Relaxed structures: BaSiN2

A uniaxial stress strained BaSiN2 along [010]. Positive strain is tensile. The atoms and the rest of the lattice relaxed, so that the only stress is the imposed one.

BaSiN2 (Cmce), -1% uniaxial strain along [010], relaxed in PBE (VASP):
{"group": "Cmce", "cell": {"a": 5.665, "b": 11.476, "c": 7.674}, "sites": [["Ba", "8f", 0, 0.1635, 0.4359], ["N", "8e", 0.25, 0.095, 0.75], ["N", "8f", 0, 0.1021, 0.0787], ["Si", "8f", 0, 0.0483, 0.8597]]}

BaSiN2 (Cmce), +1% uniaxial strain along [010], relaxed in PBE (VASP):
{"group": "Cmce", "cell": {"a": 5.65, "b": 11.708, "c": 7.631}, "sites": [["Ba", "8f", 0, 0.1636, 0.4366], ["N", "8e", 0.25, 0.0958, 0.75], ["N", "8f", 0, 0.0996, 0.0809], ["Si", "8f", 0, 0.0487, 0.8598]]}

BaSiN2 (Cmce), +2% uniaxial strain along [010], relaxed in PBE (VASP):
{"group": "Cmce", "cell": {"a": 5.643, "b": 11.824, "c": 7.612}, "sites": [["Ba", "8f", 0, 0.1635, 0.437], ["N", "8e", 0.25, 0.0962, 0.75], ["N", "8f", 0, 0.0984, 0.082], ["Si", "8f", 0, 0.0489, 0.8598]]}

BaSiN2 (Cmce), +2% uniaxial strain along [010], other dimensions held, relaxed in PBE (VASP):
{"group": "Cmce", "cell": {"a": 5.657, "b": 11.824, "c": 7.652}, "sites": [["Ba", "8f", 0, 0.1629, 0.4374], ["N", "8e", 0.25, 0.0948, 0.75], ["N", "8f", 0, 0.0988, 0.0807], ["Si", "8f", 0, 0.0484, 0.8599]]}
